Crystal record: Sn2GeSi5C4 (Pm)

This crystal was built from Ge3Si5C4 (Pm; itself made from Si by substitution) by replacing 66.7% of the Ge by Sn in an ordered pattern.

r2SCAN: meta-GGA DFT (VASP), gave the structure
PET-MAD-S 1.6: machine-learned potential, relaxed for itself

Computing times, on virtual CPUs of a shared server
Method | k-points | One run
r2SCAN (VASP) | 6×10×3 | not given
r2SCAN (GPAW) | 6×10×3 | 3.5 min on 8 CPUs
rSCAN (VASP) | 6×10×3 | not given
PET-MAD-S 1.6 | n/a | under 1 s on 1 CPU
One run is the wall time to compute the 12-atom cell from scratch, at fixed geometry with those k-points, plus any analysis of its bands, orbitals and charges, which differs between methods.

A machine-learned potential finds that this structure, once disturbed, distorts and gains at least 102 meV per atom. The density of states is a broadened average over interpolated bands, and can be 20% or more from the value at the Fermi level itself. The formation energy's elemental references include diamond-cubic C.

data_Sn2GeSi5C4
_symmetry_space_group_name_H-M 'Pm'
_symmetry_Int_Tables_number 6
_cell_length_a 5.198
_cell_length_b 3.044
_cell_length_c 11.433
_cell_angle_alpha 90
_cell_angle_beta 94.91
_cell_angle_gamma 90
loop_
_atom_site_label
_atom_site_fract_x
_atom_site_fract_y
_atom_site_fract_z
C1 0.2936 0.5 0.6053
C2 0.1732 0.5 0.314
C3 0.8071 0 0.1862
C4 0.9803 0.5 0.2066
Si1 0.563 0 0.0508
Si2 0.6306 0 0.8457
Si3 0.4732 0 0.6455
Si4 0.7588 0 0.5018
Si5 0.0814 0.5 0.4701
Ge1 0.1772 0.5 0.0539
Sn1 0.0857 0.5 0.8098
Sn2 0.4759 0 0.3103

At 0 K, PET-MAD-S 1.6 finds almost no stiffness against one strain. In r2SCAN it is unstable against its elements.

Property | Method and value
Formation energy (eV/atom) | r2SCAN gives 0.656, PET-MAD-S 1.6 gives 0.675
Volume per atom (Å³) | r2SCAN gives 15.02, PET-MAD-S 1.6 gives 15.00
Density of states within 0.4 eV of E_F (states/eV per atom) | r2SCAN gives 0.17

It has no band gap in r2SCAN.